Relaxed structures: Y2ScInN4

In Y2ScInN4, every Y atom was replaced by Al or Ga. Each began in the structure of Y2ScInN4, and the atoms and the lattice relaxed within its symmetry.

Y2ScInN4 (P2/m), relaxed in r2SCAN (VASP):
{"group": "P2/m", "cell": {"a": 5.787, "b": 3.366, "c": 5.852, "beta": 110.32}, "sites": [["In", "1f", 0, 0.5, 0.5], ["N", "2m", 0.2421, 0, 0.7528], ["N", "2n", 0.2435, 0.5, 0.2377], ["Sc", "1a", 0, 0, 0], ["Y", "1e", 0.5, 0.5, 0], ["Y", "1g", 0.5, 0, 0.5]]}

Y2ScInN4 (P2/m), relaxed in AM05 (VASP):
{"group": "P2/m", "cell": {"a": 5.744, "b": 3.344, "c": 5.818, "beta": 110.47}, "sites": [["In", "1f", 0, 0.5, 0.5], ["N", "2m", 0.2427, 0, 0.7536], ["N", "2n", 0.2442, 0.5, 0.2366], ["Sc", "1a", 0, 0, 0], ["Y", "1e", 0.5, 0.5, 0], ["Y", "1g", 0.5, 0, 0.5]]}

Y2ScInN4 (P2/m), relaxed in rSCAN (VASP):
{"group": "P2/m", "cell": {"a": 5.779, "b": 3.36, "c": 5.844, "beta": 110.33}, "sites": [["In", "1f", 0, 0.5, 0.5], ["N", "2m", 0.242, 0, 0.7527], ["N", "2n", 0.2434, 0.5, 0.2375], ["Sc", "1a", 0, 0, 0], ["Y", "1e", 0.5, 0.5, 0], ["Y", "1g", 0.5, 0, 0.5]]}

Al2ScInN4 (P2/m), relaxed in AM05 (VASP):
{"group": "P2/m", "cell": {"a": 5.244, "b": 3.056, "c": 5.321, "beta": 109.21}, "sites": [["Al", "1f", 0, 0.5, 0.5], ["Al", "1g", 0.5, 0, 0.5], ["In", "1e", 0.5, 0.5, 0], ["N", "2m", 0.2378, 0, 0.7171], ["N", "2n", 0.2522, 0.5, 0.2727], ["Sc", "1a", 0, 0, 0]]}

Al2ScInN4 (P2/m), relaxed in rSCAN (VASP):
{"group": "P2/m", "cell": {"a": 5.251, "b": 3.057, "c": 5.325, "beta": 109.17}, "sites": [["Al", "1f", 0, 0.5, 0.5], ["Al", "1g", 0.5, 0, 0.5], ["In", "1e", 0.5, 0.5, 0], ["N", "2m", 0.2379, 0, 0.717], ["N", "2n", 0.2533, 0.5, 0.2739], ["Sc", "1a", 0, 0, 0]]}

Ga2ScInN4 (P2/m), relaxed in r2SCAN (VASP):
{"group": "P2/m", "cell": {"a": 5.38, "b": 3.137, "c": 5.396, "beta": 109.26}, "sites": [["Ga", "1f", 0, 0.5, 0.5], ["Ga", "1g", 0.5, 0, 0.5], ["In", "1e", 0.5, 0.5, 0], ["N", "2m", 0.242, 0, 0.725], ["N", "2n", 0.2497, 0.5, 0.2617], ["Sc", "1a", 0, 0, 0]]}

Ga2ScInN4 (P2/m), relaxed in rSCAN (VASP):
{"group": "P2/m", "cell": {"a": 5.371, "b": 3.134, "c": 5.389, "beta": 109.27}, "sites": [["Ga", "1f", 0, 0.5, 0.5], ["Ga", "1g", 0.5, 0, 0.5], ["In", "1e", 0.5, 0.5, 0], ["N", "2m", 0.242, 0, 0.7252], ["N", "2n", 0.2497, 0.5, 0.2617], ["Sc", "1a", 0, 0, 0]]}

Ga2ScInN4 (P2/m), relaxed in LDA (CP2K):
{"group": "P2/m", "cell": {"a": 5.325, "b": 3.11, "c": 5.354, "beta": 109.28}, "sites": [["Ga", "1f", 0, 0.5, 0.5], ["Ga", "1g", 0.5, 0, 0.5], ["In", "1e", 0.5, 0.5, 0], ["N", "2m", 0.2407, 0, 0.7235], ["N", "2n", 0.248, 0.5, 0.2591], ["Sc", "1a", 0, 0, 0]]}
